Relaxed structures: Fe8Co

One point defect at a time was put into Fe8Co: Fe vacancy (next to 2 Co and 6 Fe); Co-on-Fe antisite (next to 2 Co and 6 Fe); Fe vacancy (next to 8 Fe). The perfect cell has 27 atoms. Its lattice was held, and the atoms relaxed.

A neutral Fe vacancy (next to 2 Co and 6 Fe) in Fe8Co (I4/mmm), 27-atom cell, spin-polarized, relaxed in r2SCAN:
{"group": "Fmm2", "cell": {"a": 8.565, "b": 12.111, "c": 12.111}, "sites": [["Co", "4a", 0, 0, 0.3313], ["Co", "8d", 0.1645, 0, 0.8361], ["Fe", "4a", 0, 0, 0.6702], ["Fe", "8c", 0, 0.164, 0.8307], ["Fe", "8c", 0, 0.17, 0.5004], ["Fe", "8c", 0, 0.1705, 0.1709], ["Fe", "8d", 0.1602, 0, 0.1626], ["Fe", "8d", 0.1609, 0, 0.4966], ["Fe", "16e", 0.1591, 0.1593, 0.0011], ["Fe", "16e", 0.1685, 0.1644, 0.3348], ["Fe", "16e", 0.169, 0.166, 0.6652]]}

A neutral Fe vacancy (next to 2 Co and 6 Fe) in Fe8Co (I4/mmm), 27-atom cell, spin-polarized, relaxed in PBEsol:
{"group": "Fmm2", "cell": {"a": 8.375, "b": 11.872, "c": 11.872}, "sites": [["Co", "4a", 0, 0, 0.668], ["Co", "8d", 0.1663, 0, 0.1654], ["Fe", "4a", 0, 0, 0.3321], ["Fe", "8c", 0, 0.1651, 0.1683], ["Fe", "8c", 0, 0.1682, 0.8311], ["Fe", "8c", 0, 0.1686, 0.4996], ["Fe", "8d", 0.1632, 0, 0.8362], ["Fe", "8d", 0.1644, 0, 0.5008], ["Fe", "16e", 0.1613, 0.1611, 0.9994], ["Fe", "16e", 0.1677, 0.1661, 0.6653], ["Fe", "16e", 0.1683, 0.1664, 0.3344]]}

A neutral Co-on-Fe antisite (next to 2 Co and 6 Fe) in Fe8Co (I4/mmm), 27-atom cell, spin-polarized, relaxed in r2SCAN:
{"group": "Fmm2", "cell": {"a": 8.565, "b": 12.111, "c": 12.111}, "sites": [["Co", "4a", 0, 0, 0.3329], ["Co", "4a", 0, 0, 0.9999], ["Co", "8d", 0.1661, 0, 0.8339], ["Fe", "4a", 0, 0, 0.6687], ["Fe", "8c", 0, 0.1646, 0.8326], ["Fe", "8c", 0, 0.1674, 0.5002], ["Fe", "8c", 0, 0.168, 0.1672], ["Fe", "8d", 0.1653, 0, 0.4975], ["Fe", "8d", 0.1657, 0, 0.1677], ["Fe", "16e", 0.1652, 0.1656, 0.0005], ["Fe", "16e", 0.1669, 0.167, 0.6661], ["Fe", "16e", 0.1669, 0.1647, 0.3335]]}

A neutral Co-on-Fe antisite (next to 2 Co and 6 Fe) in Fe8Co (I4/mmm), 27-atom cell, spin-polarized, relaxed in PBEsol:
{"group": "Fmm2", "cell": {"a": 8.375, "b": 11.872, "c": 11.872}, "sites": [["Co", "4a", 0, 0, 0.6668], ["Co", "4a", 0, 0, 0.9995], ["Co", "8d", 0.1666, 0, 0.1666], ["Fe", "4a", 0, 0, 0.3329], ["Fe", "8c", 0, 0.1657, 0.1668], ["Fe", "8c", 0, 0.1669, 0.4999], ["Fe", "8c", 0, 0.167, 0.8332], ["Fe", "8d", 0.1663, 0, 0.8329], ["Fe", "8d", 0.1665, 0, 0.5008], ["Fe", "16e", 0.1662, 0.1663, 0.9999], ["Fe", "16e", 0.1666, 0.1661, 0.6667], ["Fe", "16e", 0.1667, 0.1668, 0.3335]]}

A neutral Fe vacancy (next to 8 Fe) in Fe8Co (I4/mmm), 27-atom cell, spin-polarized, relaxed in r2SCAN:
{"group": "Imm2", "cell": {"a": 8.563, "b": 8.565, "c": 8.563}, "sites": [["Co", "2b", 0, 0.5, 0.996], ["Co", "4d", 0, 0.1691, 0.0021], ["Fe", "2b", 0, 0.5, 0.6722], ["Fe", "4c", 0.1582, 0, 0.8349], ["Fe", "4c", 0.1671, 0, 0.1623], ["Fe", "4c", 0.1681, 0, 0.5019], ["Fe", "4d", 0, 0.1612, 0.3337], ["Fe", "4d", 0, 0.1691, 0.6633], ["Fe", "8e", 0.1584, 0.3405, 0.1714], ["Fe", "8e", 0.1591, 0.3402, 0.4934], ["Fe", "8e", 0.1671, 0.331, 0.8357]]}

A neutral Fe vacancy (next to 8 Fe) in Fe8Co (I4/mmm), 27-atom cell, spin-polarized, relaxed in PBEsol:
{"group": "Imm2", "cell": {"a": 8.375, "b": 8.395, "c": 8.395}, "sites": [["Co", "2a", 0, 0, 0.3294], ["Co", "4c", 0.1687, 0.5, 0.8351], ["Fe", "2a", 0, 0, 0.004], ["Fe", "4c", 0.1628, 0.5, 0.1666], ["Fe", "4c", 0.1683, 0.5, 0.498], ["Fe", "4d", 0, 0.3321, 0.3346], ["Fe", "4d", 0, 0.3322, 0.9976], ["Fe", "4d", 0, 0.3384, 0.6672], ["Fe", "8e", 0.1607, 0.1607, 0.5052], ["Fe", "8e", 0.1614, 0.1609, 0.8281], ["Fe", "8e", 0.1684, 0.1679, 0.1671]]}
